Relaxed structures: GeAsSe

In GeAsSe, a fraction x of the Ge atoms was replaced by Sn. Every composition used one cell of 24 atoms with 8 of these sites, and the atoms and the lattice relaxed.

GeAsSe (Pnna), relaxed in rVV10 (our DFT code):
{"group": "Pnna", "cell": {"a": 5.204, "b": 10.447, "c": 11.77}, "sites": [["As", "8e", 0.0789, 0.5854, 0.8729], ["Ge", "4c", 0.25, 0, 0.2332], ["Ge", "4d", 0.2038, 0.25, 0.75], ["Se", "8e", 0.075, 0.6577, 0.395]]}

GeAsSe (Pnna), relaxed in BEEF-vdW (VASP):
{"group": "Pnna", "cell": {"a": 5.17, "b": 10.462, "c": 12.952}, "sites": [["As", "8e", 0.079, 0.5846, 0.86], ["Ge", "4c", 0.25, 0, 0.2327], ["Ge", "4d", 0.2022, 0.25, 0.75], ["Se", "8e", 0.0711, 0.6569, 0.382]]}

SnGe7As8Se8 (P2), relaxed in rVV10 (our DFT code):
{"group": "P2", "cell": {"a": 5.274, "b": 11.771, "c": 10.49, "beta": 90.03}, "sites": [["As", "2e", 0.1577, 0.3805, 0.91], ["As", "2e", 0.1711, 0.1299, 0.5837], ["As", "2e", 0.3302, 0.6272, 0.0846], ["As", "2e", 0.3305, 0.8707, 0.4154], ["Ge", "1a", 0, 0.7663, 0], ["Ge", "1b", 0, 0.7321, 0.5], ["Ge", "1d", 0.5, 0.2676, 0.5], ["Ge", "2e", 0.0466, 0.2521, 0.2531], ["Ge", "2e", 0.4528, 0.7486, 0.7499], ["Se", "2e", 0.1728, 0.6046, 0.6585], ["Se", "2e", 0.1775, 0.8936, 0.8423], ["Se", "2e", 0.3095, 0.0984, 0.1695], ["Se", "2e", 0.3306, 0.3952, 0.3419], ["Sn", "1c", 0.5, 0.2321, 0]]}

SnGe7As8Se8 (P2), relaxed in LDA (CP2K):
{"group": "P2", "cell": {"a": 5.111, "b": 11.3, "c": 10.104, "beta": 90.01}, "sites": [["As", "2e", 0.1596, 0.3845, 0.9083], ["As", "2e", 0.1736, 0.1258, 0.5852], ["As", "2e", 0.3275, 0.6234, 0.0859], ["As", "2e", 0.3279, 0.8741, 0.414], ["Ge", "1a", 0, 0.7643, 0], ["Ge", "1b", 0, 0.734, 0.5], ["Ge", "1d", 0.5, 0.2653, 0.5], ["Ge", "2e", 0.0452, 0.2519, 0.2533], ["Ge", "2e", 0.4543, 0.7484, 0.7499], ["Se", "2e", 0.1702, 0.6032, 0.6594], ["Se", "2e", 0.1753, 0.8948, 0.8414], ["Se", "2e", 0.3142, 0.0977, 0.1701], ["Se", "2e", 0.332, 0.3965, 0.3416], ["Sn", "1c", 0.5, 0.2357, 0]]}

SnGeAs2Se2 (Pnna), relaxed in rVV10 (our DFT code):
{"group": "Pnna", "cell": {"a": 5.255, "b": 11.028, "c": 11.846}, "sites": [["As", "8e", 0.0732, 0.5766, 0.8772], ["Ge", "4c", 0.25, 0, 0.2328], ["Se", "8e", 0.1005, 0.6526, 0.3975], ["Sn", "4d", 0.2107, 0.25, 0.75]]}

SnGeAs2Se2 (Pnna), relaxed in BEEF-vdW (VASP):
{"group": "Pnna", "cell": {"a": 5.21, "b": 11.082, "c": 13.055}, "sites": [["As", "8e", 0.0723, 0.5752, 0.863], ["Ge", "4c", 0.25, 0, 0.231], ["Se", "8e", 0.095, 0.6514, 0.3849], ["Sn", "4d", 0.2093, 0.25, 0.75]]}

SnGeAs2Se2 (Pnna), relaxed in LDA (CP2K):
{"group": "Pnna", "cell": {"a": 5.098, "b": 10.602, "c": 11.419}, "sites": [["As", "8e", 0.0712, 0.5785, 0.8807], ["Ge", "4c", 0.25, 0, 0.2356], ["Se", "8e", 0.1016, 0.6529, 0.3979], ["Sn", "4d", 0.2121, 0.25, 0.75]]}

Sn7GeAs8Se8 (P2), relaxed in rVV10 (our DFT code):
{"group": "P2", "cell": {"a": 5.484, "b": 11.737, "c": 11.102, "beta": 90.03}, "sites": [["As", "2e", 0.1613, 0.116, 0.4197], ["As", "2e", 0.174, 0.3742, 0.074], ["As", "2e", 0.3373, 0.8844, 0.5796], ["As", "2e", 0.3378, 0.6171, 0.9202], ["Ge", "1c", 0.5, 0.2324, 0], ["Se", "2e", 0.1544, 0.9053, 0.1659], ["Se", "2e", 0.1617, 0.5955, 0.3358], ["Se", "2e", 0.3352, 0.4047, 0.6648], ["Se", "2e", 0.3546, 0.1027, 0.8462], ["Sn", "1a", 0, 0.7682, 0], ["Sn", "1b", 0, 0.7326, 0.5], ["Sn", "1d", 0.5, 0.2683, 0.5], ["Sn", "2e", 0.0422, 0.2481, 0.7531], ["Sn", "2e", 0.4587, 0.7512, 0.2499]]}

Sn7GeAs8Se8 (P2), relaxed in LDA (CP2K):
{"group": "P2", "cell": {"a": 5.317, "b": 11.295, "c": 10.673, "beta": 90.01}, "sites": [["As", "2e", 0.1635, 0.1127, 0.4179], ["As", "2e", 0.1767, 0.3777, 0.0755], ["As", "2e", 0.335, 0.8881, 0.5814], ["As", "2e", 0.3358, 0.6136, 0.9184], ["Ge", "1c", 0.5, 0.2344, 0], ["Se", "2e", 0.1523, 0.9059, 0.166], ["Se", "2e", 0.1597, 0.5949, 0.3357], ["Se", "2e", 0.3377, 0.4055, 0.6653], ["Se", "2e", 0.3553, 0.1016, 0.8457], ["Sn", "1a", 0, 0.7648, 0], ["Sn", "1b", 0, 0.736, 0.5], ["Sn", "1d", 0.5, 0.2654, 0.5], ["Sn", "2e", 0.0412, 0.2484, 0.7533], ["Sn", "2e", 0.4593, 0.7513, 0.2499]]}

SnAsSe (Pnna), relaxed in rVV10 (our DFT code):
{"group": "Pnna", "cell": {"a": 5.569, "b": 11.127, "c": 11.68}, "sites": [["As", "8e", 0.0888, 0.5789, 0.8828], ["Se", "8e", 0.0907, 0.6652, 0.405], ["Sn", "4c", 0.25, 0, 0.232], ["Sn", "4d", 0.2076, 0.25, 0.75]]}

SnAsSe (Pnna), relaxed in LDA (CP2K):
{"group": "Pnna", "cell": {"a": 5.395, "b": 10.699, "c": 11.245}, "sites": [["As", "8e", 0.0862, 0.5805, 0.8863], ["Se", "8e", 0.0927, 0.6656, 0.4058], ["Sn", "4c", 0.25, 0, 0.2348], ["Sn", "4d", 0.2084, 0.25, 0.75]]}
